Relaxed structures from a DFT study of B on Zn's site in ZnSe (F-43m)

They can include metastable forms and reference structures, such as a clean host or a free molecule. Learned potentials proposed many of the starting structures, and made any amorphous part.

A periodic cell (BSe27Zn26, charge +1), relaxed in r2SCAN:
54
Lattice="-8.4998 0 8.4998 0 8.4998 8.4998 -8.4998 8.4998 0" pbc="T T T"
Zn -2.815 2.818 0.044
Zn -5.691 5.694 0.037
Zn -2.808 0.05 2.809
Zn -5.663 2.842 2.837
Zn -0.044 2.817 2.812
Zn -8.462 5.69 2.813
Zn -2.841 5.668 2.84
Zn -5.695 8.476 2.806
Se -4.248 4.244 4.251
Se -7.084 7.086 4.26
Se -9.907 9.908 4.267
Zn -5.686 0.052 5.686
Zn -8.462 2.811 5.693
Zn -2.835 2.843 5.664
Zn -5.659 5.667 5.66
Zn -0.038 5.694 5.689
Zn -8.496 8.499 5.689
Zn -2.809 8.476 5.692
Se -7.088 4.261 7.087
Se -9.918 7.077 7.08
Se -4.258 7.087 7.086
Se -12.731 9.907 7.093
Se -7.078 9.917 7.08
Se -9.907 12.735 7.091
Zn -5.688 2.816 8.454
Zn -8.499 5.692 8.499
Zn -2.808 5.695 8.463
Zn -11.31 8.499 8.504
Zn -5.689 8.5 8.496
Zn -8.499 11.313 8.501
B -8.493 16.986 8.501
Se -15.761 9.739 9.737
Se -9.742 15.753 9.743
Se -9.912 4.262 9.913
Se -12.741 7.088 9.915
Se -7.079 7.077 9.92
Se -9.919 9.917 9.921
Se -4.265 9.908 9.909
Se -12.75 12.748 9.905
Se -7.088 12.734 9.912
Zn -8.502 8.5 11.31
Zn -11.336 11.343 11.334
Zn -14.162 14.171 11.336
Se -9.914 7.088 12.741
Se -12.75 9.906 12.75
Se -7.091 9.909 12.735
Se -15.593 12.748 12.748
Se -12.747 15.596 12.749
Se -9.904 12.746 12.753
Zn -14.165 11.343 14.164
Zn -11.337 14.171 14.162
Se -12.749 12.748 15.595
Se -9.736 9.735 15.769
Se -15.752 15.75 15.756

A periodic cell (BSe27Zn26, charge -1), relaxed in r2SCAN:
54
Lattice="-8.4998 0 8.4998 0 8.4998 8.4998 -8.4998 8.4998 0" pbc="T T T"
Zn -5.646 2.909 2.741
Zn -5.796 8.513 2.721
Se -4.238 4.301 4.196
Se -7.137 7.073 4.197
Se -9.93 9.928 4.192
Zn -2.794 2.903 5.611
Zn -5.658 5.75 5.6
Zn -8.511 8.52 5.619
Zn -2.834 8.518 5.701
Zn -5.697 11.346 5.655
Zn -7.776 2.271 6.226
Se -9.942 7.104 7.045
Se -12.732 9.983 7.017
Se -6.987 4.377 7.107
Se -4.27 7.048 7.092
Se -7.11 9.912 7.076
Se -9.921 12.81 7.075
B -8.07 0.833 7.654
Zn -11.332 8.576 8.442
Zn -5.614 2.916 8.518
Zn -8.505 5.732 8.46
Zn -5.664 8.51 8.483
Zn -8.503 11.38 8.478
Zn -11.318 14.222 8.608
Se -15.718 9.885 9.614
Se -9.942 4.303 9.857
Se -12.773 7.148 9.853
Se -7.08 7.083 9.915
Se -4.266 9.909 9.928
Se -9.929 9.959 9.9
Se -7.133 12.805 9.914
Se -12.71 12.718 9.997
Se -9.858 15.457 10.043
Zn -8.546 2.828 11.219
Zn -11.357 5.739 11.282
Zn -8.492 8.551 11.282
Zn -14.171 14.16 11.341
Zn -11.311 16.903 11.278
Zn -11.282 11.364 11.469
Zn -8.699 13.986 11.516
Se -6.964 9.901 12.618
Se -9.934 7.152 12.704
Se -12.82 9.877 12.734
Se -15.643 12.753 12.733
Se -12.703 15.502 12.768
Se -9.808 12.457 13.049
Zn -5.593 8.49 14.083
Zn -11.28 14.039 14.146
Zn -8.538 5.776 14.17
Se -12.824 12.772 15.615
Se -15.708 15.882 15.59
Se -10.115 9.328 16.184
Zn -11.332 11.321 16.984
Zn -14.297 14.293 16.99

A periodic cell (BSe27Zn26, charge -3), relaxed in r2SCAN:
54
Lattice="-8.4998 0 8.4998 0 8.4998 8.4998 -8.4998 8.4998 0" pbc="T T T"
Zn -8.081 10.923 3.127
Zn -6.408 9.238 3.304
Se -4.253 4.274 4.149
Se -7.149 7.04 4.247
Se -10.023 9.854 4.287
Zn -2.868 2.862 5.596
Zn -5.682 5.68 5.592
Zn -2.816 8.444 5.64
Zn -8.578 8.445 5.673
Zn -8.087 2.401 5.929
Zn -6.158 0.597 5.991
Se -9.967 12.773 7.046
Se -7.005 4.273 7.082
Se -9.927 7.012 7.141
Se -4.25 7.028 7.062
Se -7.099 9.902 7.053
Se -12.698 9.982 7.084
B -7.799 0.701 7.41
Zn -8.511 11.365 8.442
Zn -8.508 5.568 8.532
Zn -14.152 5.822 8.523
Zn -11.404 8.431 8.498
Zn -5.663 8.5 8.455
Zn -11.175 2.802 8.588
Zn -14.145 11.341 8.575
Zn -11.328 14.182 8.604
Se -15.75 9.706 9.289
Se -9.95 9.93 9.847
Se -7.123 12.82 9.835
Se -7.045 7.029 9.879
Se -4.202 9.868 9.867
Se -9.902 15.585 9.912
Se -12.79 7.154 9.986
Se -12.744 12.728 10.015
Se -9.738 4.1 10.052
Zn -11.3 5.644 11.142
Zn -5.61 11.417 11.114
Zn -8.516 8.481 11.193
Zn -11.254 11.359 11.426
Zn -8.656 14.136 11.361
Zn -14.106 14.228 11.443
Zn -11.366 16.825 11.363
Se -7.016 9.939 12.395
Se -9.932 7.085 12.649
Se -12.689 9.927 12.812
Se -9.79 12.605 12.896
Se -15.546 12.854 12.875
Se -12.778 15.604 12.89
Zn -8.558 5.74 14.142
Zn -11.315 14.099 14.103
Zn -14.092 11.396 14.216
Se -15.74 15.642 15.591
Se -9.888 9.687 15.674
Se -12.685 12.746 15.697

A periodic cell (BSe27Zn26, charge -2, net moment 1 μB), relaxed in r2SCAN with forces of up to 0.18 eV/Å left:
54
Lattice="-8.4998 0 8.4998 0 8.4998 8.4998 -8.4998 8.4998 0" pbc="T T T"
Zn -5.641 2.902 2.741
Se -4.236 4.307 4.196
Se -7.132 7.076 4.199
Se -9.93 9.931 4.196
Zn -2.8 2.896 5.616
Zn -5.653 5.754 5.604
Zn -8.517 8.52 5.619
Zn -7.854 2.319 6.184
Se -12.736 9.972 7.021
Se -6.965 4.387 7.118
Se -4.261 7.049 7.096
Se -9.935 7.096 7.058
Se -7.109 9.915 7.075
Se -9.923 12.811 7.066
B -8.115 0.887 7.619
Se -1.653 9.316 7.72
Zn -8.501 5.714 8.478
Zn -5.663 8.511 8.485
Zn -11.346 8.56 8.452
Zn -14.113 11.406 8.529
Zn -8.507 11.39 8.475
Zn -11.3 14.218 8.607
Se -15.759 9.889 9.549
Se -9.945 4.295 9.874
Se -12.804 7.146 9.854
Se -7.069 7.078 9.922
Se -9.922 9.948 9.898
Se -4.263 9.905 9.931
Se -7.123 12.802 9.912
Se -12.692 12.716 9.996
Se -9.845 15.444 10.062
Zn -8.498 2.806 11.213
Zn -14.331 8.559 11.2
Zn -11.359 5.758 11.277
Zn -8.489 8.542 11.295
Zn -11.301 16.905 11.284
Zn -14.161 14.143 11.352
Zn -11.273 11.347 11.475
Zn -8.673 13.971 11.526
Se -6.955 9.9 12.614
Se -9.93 7.148 12.72
Se -12.812 9.873 12.737
Se -15.637 12.742 12.724
Se -12.694 15.501 12.772
Se -9.795 12.444 13.06
Zn -14.194 11.35 14.141
Zn -14.11 16.974 14.093
Zn -8.476 5.776 14.182
Zn -11.32 8.545 14.211
Zn -11.278 14.031 14.161
Se -12.821 12.761 15.608
Se -15.735 15.908 15.593
Zn -14.325 14.304 16.937
Zn -11.33 11.328 16.969

A periodic cell (BSe27Zn26, net moment 1 μB), relaxed in r2SCAN with forces of up to 0.21 eV/Å left:
54
Lattice="-8.4998 0 8.4998 0 8.4998 8.4998 -8.4998 8.4998 0" pbc="T T T"
Zn -2.81 2.811 0.025
Zn -0.024 2.816 2.804
Zn -5.674 2.852 2.829
Zn -5.711 8.493 2.787
Se -4.25 4.256 4.246
Se -7.095 7.088 4.243
Se -9.928 9.913 4.242
Zn -8.473 2.815 5.688
Zn -2.83 2.85 5.667
Zn -5.667 5.682 5.657
Zn -8.51 8.517 5.664
Zn -2.795 8.488 5.706
Se -7.087 4.263 7.083
Se -9.922 7.085 7.076
Se -4.252 7.086 7.088
Se -12.753 9.915 7.072
Se -7.086 9.918 7.081
Se -9.912 12.766 7.086
Zn -5.693 2.816 8.475
Zn -8.504 5.694 8.497
B -16.99 8.501 8.504
Zn -11.333 8.517 8.488
Zn -5.672 8.517 8.502
Zn -8.502 11.344 8.495
Zn -11.305 14.212 8.519
Se -15.763 9.767 9.731
Se -9.791 15.754 9.78
Se -9.918 4.261 9.912
Se -12.753 7.088 9.904
Se -7.081 7.085 9.916
Se -9.918 9.918 9.911
Se -4.253 9.916 9.926
Se -12.76 12.738 9.906
Se -7.088 12.765 9.907
Zn -11.339 5.684 11.333
Zn -8.498 8.516 11.324
Zn -11.343 11.341 11.333
Zn -14.166 14.163 11.333
Zn -8.524 14.211 11.295
Zn -11.322 16.97 11.312
Se -9.909 7.089 12.75
Se -12.75 9.89 12.75
Se -7.076 9.912 12.749
Se -15.593 12.737 12.74
Se -12.754 15.566 12.745
Se -9.912 12.735 12.757
Zn -8.481 5.712 14.195
Zn -14.165 11.343 14.158
Zn -11.343 14.166 14.157
Zn -14.183 16.974 14.177
Se -12.742 12.736 15.592
Se -15.717 15.76 15.707
Se -9.729 9.755 15.765
Zn -14.203 14.215 16.976

A periodic cell (BSe27Zn26, net moment 1 μB), relaxed in r2SCAN with forces of up to 0.15 eV/Å left:
54
Lattice="-8.4998 0 8.4998 0 8.4998 8.4998 -8.4998 8.4998 0" pbc="T T T"
Zn -2.829 2.807 0.03
B -0.543 0.489 0.537
Zn -2.862 0.04 2.839
Zn -0.055 2.809 2.813
Zn -2.86 5.689 2.839
Zn -5.723 8.442 2.773
Se -4.268 4.243 4.25
Se -7.112 7.08 4.258
Se -9.948 9.92 4.267
Zn -8.442 2.776 5.686
Zn -2.858 2.844 5.69
Zn -5.679 5.662 5.656
Zn -2.801 8.434 5.695
Zn -8.532 8.51 5.677
Se -12.771 9.859 7.045
Se -7.104 4.25 7.089
Se -9.936 7.063 7.072
Se -4.276 7.078 7.092
Se -7.093 9.91 7.075
Se -9.89 12.753 7.053
Zn -5.694 2.778 8.42
Zn -2.793 5.686 8.444
Zn -8.529 5.676 8.512
Zn -11.356 8.488 8.496
Zn -5.697 8.509 8.511
Zn -8.517 11.331 8.495
Se -15.812 9.792 9.787
Se -9.852 15.786 9.832
Se -9.944 4.256 9.924
Se -12.782 7.044 9.878
Se -7.087 7.062 9.919
Se -9.919 9.886 9.904
Se -4.288 9.922 9.927
Se -12.739 12.707 9.861
Se -7.077 12.753 9.874
Zn -8.513 8.487 11.336
Zn -11.339 11.307 11.32
Zn -5.712 11.345 11.338
Zn -14.153 14.125 11.296
Zn -8.47 14.185 11.278
Se -12.75 9.851 12.73
Se -15.565 12.687 12.695
Se -9.881 12.704 12.729
Se -12.723 15.527 12.707
Se -9.894 7.042 12.762
Se -7.065 9.864 12.754
Zn -14.155 11.3 14.137
Zn -11.316 14.125 14.138
Zn -16.882 14.169 14.163
Zn -14.19 16.86 14.168
Se -12.713 12.684 15.55
Se -15.629 15.605 15.611
Se -9.803 9.779 15.796
Zn -14.182 14.164 16.867

A periodic cell (BSe64Zn63, charge +1), relaxed in r2SCAN:
128
Lattice="-11.333 0 11.333 0 11.333 11.333 -11.333 11.333 0" pbc="T T T"
Zn -2.801 2.802 0.043
Zn -8.539 8.539 0.043
B -11.33 11.329 0.001
Zn -2.799 0.046 2.799
Zn -5.673 2.841 2.84
Zn -0.045 2.802 2.8
Zn -8.495 5.662 2.84
Zn -2.84 5.675 2.84
Zn -11.292 8.537 2.797
Zn -5.662 8.496 2.839
Zn -8.541 11.297 2.793
Se -7.085 7.083 4.249
Se -4.251 4.25 4.25
Se -9.921 9.921 4.257
Se -12.743 12.743 4.26
Zn -8.493 2.841 5.661
Zn -2.841 2.842 5.672
Zn -5.668 5.67 5.667
Zn -14.164 8.505 5.661
Zn -8.495 8.496 5.672
Zn -2.84 8.496 5.661
Zn -11.332 11.333 5.692
Zn -5.669 11.337 5.666
Zn -8.503 14.165 5.661
Se -7.083 4.25 7.083
Se -9.921 7.083 7.084
Se -4.25 7.084 7.084
Se -12.754 9.912 7.086
Se -7.086 9.919 7.086
Se -15.583 12.746 7.083
Se -9.913 12.753 7.086
Se -12.747 15.581 7.084
Zn -8.532 0.047 8.531
Zn -11.292 2.797 8.537
Zn -5.661 2.841 8.493
Zn -14.164 5.663 8.502
Zn -8.494 5.675 8.493
Zn -2.84 5.663 8.493
Zn -17.006 8.504 8.503
Zn -11.332 8.505 8.503
Zn -5.673 8.496 8.494
Zn -0.043 8.538 8.535
Zn -14.164 11.337 8.502
Zn -8.505 11.334 8.504
Zn -2.796 11.296 8.538
Zn -11.336 14.166 8.503
Zn -5.662 14.165 8.502
Zn -8.503 17.007 8.502
Se -9.923 4.258 9.922
Se -12.754 7.085 9.912
Se -7.084 7.083 9.92
Se -15.58 9.912 9.913
Se -9.918 9.917 9.918
Se -4.257 9.922 9.922
Se -18.406 12.743 9.923
Se -12.751 12.749 9.916
Se -7.087 12.754 9.913
Se -15.583 15.581 9.919
Se -9.913 15.58 9.913
Se -12.745 18.406 9.922
Zn -8.534 2.802 11.288
Zn -17.002 5.67 11.331
Zn -11.333 5.695 11.333
Zn -5.667 5.669 11.336
Zn -14.164 8.505 11.335
Zn -8.503 8.506 11.331
Zn -2.797 8.538 11.291
Zn -16.974 11.333 11.335
Zn -11.335 11.336 11.333
Zn -5.693 11.334 11.332
Zn -14.164 14.166 11.33
Zn -8.505 14.165 11.335
Zn -11.334 16.976 11.333
Se -21.433 12.569 12.566
Se -12.568 21.432 12.567
Se -12.744 4.258 12.743
Se -15.582 7.083 12.747
Se -18.41 9.922 12.745
Se -4.258 12.743 12.743
Se -18.451 15.547 12.736
Se -7.084 15.581 12.747
Se -9.922 18.406 12.746
Se -15.547 18.451 12.736
Se -9.913 7.086 12.753
Se -12.75 9.916 12.75
Se -7.086 9.912 12.753
Se -9.917 12.748 12.75
Se -15.58 12.753 12.754
Se -12.754 15.58 12.754
Zn -8.504 5.663 14.163
Zn -11.335 8.505 14.163
Zn -5.661 8.505 14.163
Zn -14.163 11.334 14.163
Zn -8.503 11.337 14.163
Zn -17.005 14.165 14.163
Zn -11.332 14.165 14.163
Zn -14.165 17.007 14.163
Se -18.453 12.734 15.546
Se -21.263 15.548 15.548
Se -12.737 18.452 15.546
Se -15.546 21.262 15.547
Se -12.747 7.084 15.582
Se -15.582 9.919 15.582
Se -9.913 9.912 15.581
Se -7.083 12.746 15.583
Se -12.753 12.753 15.58
Se -15.582 15.581 15.582
Se -9.92 15.581 15.584
Se -18.418 18.417 15.58
Zn -11.331 5.669 17
Zn -8.503 8.505 17.004
Zn -11.335 11.334 16.975
Zn -5.667 11.33 16.999
Zn -14.164 14.165 17.005
Zn -17.001 17.003 16.998
Zn -11.338 17.001 16.999
Se -12.746 9.922 18.409
Se -9.923 12.744 18.407
Se -18.417 15.581 18.417
Se -15.582 18.416 18.418
Se -15.548 12.733 18.451
Se -12.735 15.545 18.453
Se -21.263 18.452 18.452
Se -18.452 21.261 18.452
Se -15.549 15.548 21.263
Se -18.454 18.453 21.264
Se -12.567 12.565 21.437
Se -21.43 21.431 21.43

A periodic cell (BSe64Zn63, charge -1), relaxed in r2SCAN:
128
Lattice="-11.333 0 11.333 0 11.333 11.333 -11.333 11.333 0" pbc="T T T"
Zn -2.801 2.8 0.038
Zn -5.654 2.834 2.828
Zn -8.513 5.71 2.812
Se -4.226 4.265 4.231
Se -7.072 7.113 4.226
Se -9.945 9.916 4.213
Se -12.745 12.738 4.214
Zn -2.791 2.845 5.632
Zn -8.45 2.906 5.586
Zn -5.629 5.707 5.631
Zn -8.514 8.531 5.63
Zn -11.333 11.338 5.645
Zn -16.971 11.336 5.666
Se -7.042 4.289 7.047
Se -9.925 7.1 7.044
Se -4.222 7.106 7.066
Se -12.746 9.915 7.076
Se -7.086 9.911 7.074
Se -9.913 12.739 7.084
Se -15.549 12.768 7.062
Se -12.724 15.59 7.08
Zn -8.455 5.747 8.435
Zn -5.627 2.871 8.466
Zn -2.79 5.709 8.493
Zn -16.973 8.463 8.532
Zn -11.325 8.497 8.494
Zn -5.652 8.51 8.499
Zn -14.149 11.341 8.488
Zn -8.491 11.328 8.504
Zn -2.792 11.31 8.543
Zn -5.654 14.142 8.527
Zn -11.315 14.168 8.5
Zn -10.543 2.268 9.066
Se -9.795 4.393 9.942
Se -12.754 7.082 9.903
Se -7.048 7.093 9.915
Se -15.567 9.928 9.913
Se -9.904 9.903 9.921
Se -4.254 9.867 9.935
Se -12.733 12.747 9.918
Se -7.08 12.727 9.941
Se -18.387 12.796 9.874
Se -15.547 15.606 9.898
Se -9.912 15.583 9.925
Se -12.742 18.459 9.93
B -10.874 0.84 10.493
Zn -11.32 5.71 11.327
Zn -14.147 8.507 11.323
Zn -8.466 8.5 11.338
Zn -19.949 8.631 11.336
Zn -11.316 11.327 11.337
Zn -5.63 11.316 11.35
Zn -16.989 11.378 11.292
Zn -19.772 14.24 11.349
Zn -14.146 14.182 11.326
Zn -8.493 14.165 11.34
Zn -16.972 17.001 11.331
Zn -11.331 17.029 11.329
Zn -5.692 17.008 11.326
Zn -14.13 19.875 11.445
Se -21.36 12.716 12.465
Se -12.742 4.281 12.727
Se -15.588 7.103 12.731
Se -18.42 9.96 12.709
Se -15.563 12.756 12.739
Se -12.743 15.593 12.749
Se -9.882 7.083 12.767
Se -12.731 9.911 12.757
Se -7.055 9.893 12.772
Se -9.903 12.742 12.759
Se -4.257 12.73 12.801
Se -18.355 15.589 12.795
Se -7.091 15.59 12.761
Se -15.582 18.382 12.782
Se -9.94 18.456 12.751
Se -12.683 21.2 12.805
Zn -19.951 11.331 14.04
Zn -11.35 2.782 14.069
Zn -14.161 5.694 14.148
Zn -17.007 8.536 14.136
Zn -14.131 22.559 14.132
Zn -11.301 8.498 14.171
Zn -8.467 11.328 14.167
Zn -14.143 11.353 14.163
Zn -16.974 14.139 14.205
Zn -11.322 14.175 14.168
Zn -19.816 16.982 14.187
Zn -14.179 16.972 14.204
Zn -16.986 19.797 14.204
Zn -11.445 19.773 14.229
Se -18.479 12.718 15.53
Se -21.266 15.54 15.546
Se -12.734 7.086 15.583
Se -15.584 9.939 15.562
Se -9.883 9.902 15.583
Se -12.75 12.773 15.588
Se -7.05 12.751 15.572
Se -15.562 15.533 15.635
Se -9.927 15.625 15.568
Se -18.406 18.377 15.622
Se -15.581 21.216 15.618
Se -12.765 18.319 15.681
Zn -14.157 8.53 16.977
Zn -17.018 11.352 16.992
Zn -11.311 11.354 16.96
Zn -19.832 14.159 16.988
Zn -22.638 17.005 16.997
Zn -16.973 16.967 17.037
Zn -19.817 19.818 17.018
Zn -14.18 19.794 17.033
Zn -14.089 14.214 17.122
Zn -11.413 16.875 17.132
Se -9.78 12.73 18.276
Se -12.735 9.952 18.385
Se -15.565 12.722 18.447
Se -18.426 15.562 18.438
Se -18.353 21.204 18.409
Se -15.56 18.361 18.475
Se -21.265 18.456 18.459
Se -12.607 15.385 18.616
Zn -14.086 16.879 19.802
Zn -19.833 17.014 19.841
Zn -19.763 22.654 19.763
Zn -11.347 8.605 19.883
Se -15.571 15.556 21.283
Se -18.479 18.469 21.282
Se -21.356 21.537 21.278
Se -12.922 12.205 21.807

A periodic cell (BSe64Zn63, net moment 1 μB), relaxed in r2SCAN with forces of up to 0.12 eV/Å left:
128
Lattice="-11.333 0 11.333 0 11.333 11.333 -11.333 11.333 0" pbc="T T T"
Zn -2.797 2.792 0.037
Zn -8.542 8.541 0.007
Zn -5.67 2.837 2.837
Zn -0.033 2.796 2.8
Zn -8.499 5.668 2.834
Zn -2.838 5.676 2.838
Zn -11.327 8.54 2.792
Zn -8.548 11.303 2.785
Se -7.084 7.087 4.248
Se -4.249 4.251 4.25
Se -9.925 9.919 4.25
Se -12.75 12.741 4.253
Zn -8.496 2.837 5.662
Zn -2.836 2.837 5.671
Zn -5.666 5.672 5.667
Zn -8.499 8.502 5.668
Zn -11.336 11.336 5.678
Zn -8.504 14.161 5.66
Se -7.083 4.251 7.083
Se -9.921 7.084 7.083
Se -4.247 7.087 7.085
Se -12.753 9.912 7.084
Se -7.084 9.92 7.086
Se -15.584 12.746 7.081
Se -9.916 12.749 7.086
Se -12.748 15.582 7.084
Zn -11.296 2.795 8.535
Zn -5.661 2.837 8.496
Zn -8.494 5.676 8.495
Zn -2.833 5.669 8.5
Zn -11.334 8.504 8.501
Zn -5.668 8.501 8.5
Zn -0.005 8.538 8.541
Zn -19.858 11.33 8.528
Zn -14.166 11.338 8.499
Zn -8.503 11.335 8.504
Zn -11.336 14.168 8.501
Zn -5.657 14.16 8.505
Zn -8.499 16.998 8.5
Zn -2.783 11.298 8.551
Se -9.918 4.255 9.92
Se -12.752 7.082 9.914
Se -7.082 7.083 9.922
Se -15.581 9.912 9.912
Se -9.917 9.915 9.918
Se -4.25 9.918 9.927
Se -18.412 12.742 9.915
Se -12.749 12.748 9.917
Se -7.085 12.749 9.918
Se -15.581 15.583 9.918
Se -9.916 15.579 9.916
Se -12.744 18.416 9.921
B -11.329 0.016 11.335
Zn -8.532 2.796 11.301
Zn -11.333 5.683 11.333
Zn -14.165 8.504 11.332
Zn -8.501 8.504 11.334
Zn -2.792 8.539 11.329
Zn -16.987 11.335 11.329
Zn -11.334 11.335 11.332
Zn -5.678 11.335 11.336
Zn -14.164 14.168 11.33
Zn -8.503 14.167 11.336
Zn -16.998 16.997 11.344
Zn -11.333 16.994 11.332
Se -21.425 12.591 12.573
Se -12.601 21.413 12.601
Se -12.747 4.255 12.747
Se -15.583 7.083 12.745
Se -18.415 9.918 12.741
Se -12.748 9.915 12.749
Se -15.58 12.749 12.749
Se -9.917 12.746 12.749
Se -18.448 15.545 12.738
Se -12.749 15.58 12.749
Se -7.083 15.581 12.748
Se -15.554 18.436 12.745
Se -9.92 18.416 12.746
Se -9.914 7.082 12.753
Se -7.083 9.912 12.754
Se -4.252 12.739 12.752
Zn -14.138 22.661 14.139
Zn -16.997 8.501 14.167
Zn -11.332 8.504 14.166
Zn -14.162 11.335 14.162
Zn -8.499 11.337 14.167
Zn -17.006 14.161 14.162
Zn -11.331 14.167 14.163
Zn -19.836 16.987 14.163
Zn -14.166 16.998 14.167
Zn -16.996 19.827 14.168
Se -18.452 12.729 15.547
Se -12.744 7.083 15.585
Se -15.579 9.92 15.581
Se -9.912 9.912 15.583
Se -12.748 12.749 15.581
Se -7.08 12.746 15.586
Se -21.261 15.545 15.551
Se -15.582 15.569 15.585
Se -9.918 15.581 15.582
Se -18.418 18.404 15.581
Se -12.742 18.437 15.556
Se -15.561 21.244 15.563
Zn -14.166 8.501 16.998
Zn -16.999 11.338 17
Zn -11.329 11.336 16.988
Zn -14.162 14.159 17.009
Zn -22.656 16.997 17.001
Zn -17 16.992 17
Zn -11.341 16.997 16.999
Zn -19.831 19.828 17.003
Zn -14.168 19.827 16.998
Zn -16.999 22.649 17
Se -12.74 9.919 18.417
Se -9.914 12.741 18.415
Se -18.414 15.569 18.418
Se -21.254 18.436 18.445
Se -15.579 18.401 18.42
Se -18.436 21.244 18.439
Se -15.544 12.726 18.456
Se -12.734 15.543 18.451
Zn -14.162 16.985 19.838
Zn -17.001 19.827 19.832
Se -15.548 15.542 21.266
Se -18.444 18.437 21.258
Se -12.569 12.586 21.428
Se -21.399 21.416 21.398
Zn -17 16.997 22.658

A periodic cell (BSe27Zn26, charge +1), relaxed in HSE06:
54
Lattice="-8.4998 0 8.4998 0 8.4998 8.4998 -8.4998 8.4998 0" pbc="T T T"
Zn -2.81 2.815 0.034
Zn -5.695 5.7 0.034
Zn -2.809 0.048 2.811
Zn -5.663 2.839 2.838
Zn -0.034 2.815 2.808
Zn -8.464 5.694 2.809
Zn -2.838 5.668 2.839
Zn -5.697 8.48 2.802
Se -4.248 4.245 4.251
Se -7.082 7.087 4.255
Se -9.904 9.91 4.259
Zn -5.685 0.047 5.686
Zn -8.468 2.812 5.692
Zn -2.836 2.839 5.664
Zn -5.661 5.667 5.662
Zn -0.036 5.699 5.694
Zn -8.496 8.5 5.685
Zn -2.804 8.479 5.695
Se -7.088 4.252 7.088
Se -9.919 7.077 7.082
Se -4.254 7.087 7.084
Se -12.74 9.909 7.093
Se -7.078 9.917 7.08
Se -9.909 12.738 7.088
Zn -5.69 2.815 8.464
Zn -8.499 5.688 8.5
Zn -2.805 5.699 8.462
Zn -11.314 8.5 8.504
Zn -5.685 8.501 8.497
Zn -8.499 11.317 8.501
B -8.5 16.982 8.503
Se -15.771 9.728 9.725
Se -9.737 15.76 9.742
Se -9.911 4.253 9.912
Se -12.744 7.086 9.917
Se -7.079 7.077 9.92
Se -9.919 9.917 9.921
Se -4.257 9.91 9.908
Se -7.085 12.738 9.913
Se -12.745 12.751 9.9
Zn -8.502 8.501 11.315
Zn -11.338 11.342 11.335
Zn -14.162 14.168 11.336
Se -9.914 7.087 12.746
Se -7.092 9.909 12.744
Se -9.901 12.749 12.748
Se -12.747 15.595 12.748
Se -12.75 9.897 12.751
Se -15.599 12.751 12.753
Zn -14.164 11.343 14.163
Zn -11.337 14.169 14.163
Se -12.752 12.751 15.601
Se -9.724 9.726 15.775
Se -15.759 15.766 15.762

A periodic cell (BSe27Zn26, net moment 1 μB), relaxed in HSE06:
54
Lattice="-8.4998 0 8.4998 0 8.4998 8.4998 -8.4998 8.4998 0" pbc="T T T"
Zn -2.81 2.811 0.025
Zn -0.024 2.816 2.804
Zn -5.674 2.852 2.829
Zn -5.711 8.493 2.787
Se -4.25 4.256 4.246
Se -7.095 7.088 4.243
Se -9.928 9.913 4.242
Zn -8.473 2.815 5.688
Zn -2.83 2.85 5.667
Zn -5.667 5.682 5.657
Zn -8.51 8.517 5.664
Zn -2.795 8.488 5.706
Se -7.087 4.263 7.083
Se -9.922 7.085 7.076
Se -4.252 7.086 7.088
Se -12.753 9.915 7.072
Se -7.086 9.918 7.081
Se -9.912 12.766 7.086
Zn -5.693 2.816 8.475
Zn -8.504 5.694 8.497
B -16.99 8.501 8.504
Zn -11.333 8.517 8.488
Zn -5.672 8.517 8.502
Zn -8.502 11.344 8.495
Zn -11.305 14.212 8.519
Se -15.763 9.767 9.731
Se -9.791 15.754 9.78
Se -9.918 4.261 9.912
Se -12.753 7.088 9.904
Se -7.081 7.085 9.916
Se -9.918 9.918 9.911
Se -4.253 9.916 9.926
Se -12.76 12.738 9.906
Se -7.088 12.765 9.907
Zn -11.339 5.684 11.333
Zn -8.498 8.516 11.324
Zn -11.343 11.341 11.333
Zn -14.166 14.163 11.333
Zn -8.524 14.211 11.295
Zn -11.322 16.97 11.312
Se -9.909 7.089 12.75
Se -12.75 9.89 12.75
Se -7.076 9.912 12.749
Se -15.593 12.737 12.74
Se -12.754 15.566 12.745
Se -9.912 12.735 12.757
Zn -8.481 5.712 14.195
Zn -14.165 11.343 14.158
Zn -11.343 14.166 14.157
Zn -14.183 16.974 14.177
Se -12.742 12.736 15.592
Se -15.717 15.76 15.707
Se -9.729 9.755 15.765
Zn -14.203 14.215 16.976

A periodic cell (BSe27Zn26, charge -1), relaxed in HSE06:
54
Lattice="-8.4998 0 8.4998 0 8.4998 8.4998 -8.4998 8.4998 0" pbc="T T T"
Zn -5.803 8.513 2.712
Se -4.241 4.301 4.197
Se -7.139 7.073 4.191
Se -9.929 9.925 4.19
Zn -2.797 2.898 5.612
Zn -5.654 5.754 5.604
Zn -8.51 8.52 5.62
Zn -2.827 8.527 5.701
Zn -5.7 11.349 5.651
Zn -7.8 2.27 6.225
Se -9.941 7.101 7.043
Se -12.741 9.983 7.021
Se -6.986 4.374 7.109
Se -4.257 7.055 7.095
Se -7.108 9.916 7.077
Se -9.924 12.811 7.074
B -8.081 0.82 7.662
Se -1.62 9.316 7.702
Zn -11.332 8.575 8.44
Zn -5.62 2.91 8.529
Zn -8.504 5.73 8.461
Zn -5.662 8.511 8.482
Zn -8.505 11.382 8.479
Zn -11.306 14.23 8.612
Se -15.733 9.876 9.608
Se -9.942 4.302 9.857
Se -12.775 7.149 9.853
Se -7.074 7.083 9.913
Se -4.255 9.904 9.922
Se -9.932 9.96 9.902
Se -7.135 12.81 9.917
Se -12.705 12.723 10.001
Se -9.831 15.483 10.022
Zn -8.545 2.824 11.216
Zn -5.642 11.404 11.235
Zn -11.357 5.738 11.281
Zn -8.49 8.55 11.28
Zn -14.172 14.156 11.346
Zn -11.302 16.899 11.27
Zn -11.278 11.362 11.478
Zn -8.704 13.993 11.51
Se -6.963 9.902 12.618
Se -9.934 7.155 12.703
Se -12.828 9.874 12.732
Se -15.654 12.755 12.734
Se -12.697 15.498 12.767
Se -9.787 12.451 13.057
Zn -11.277 14.031 14.15
Zn -14.095 16.984 14.084
Zn -8.538 5.782 14.173
Se -12.832 12.773 15.616
Se -15.712 15.89 15.592
Zn -11.329 11.321 16.979
Zn -14.304 14.3 16.99
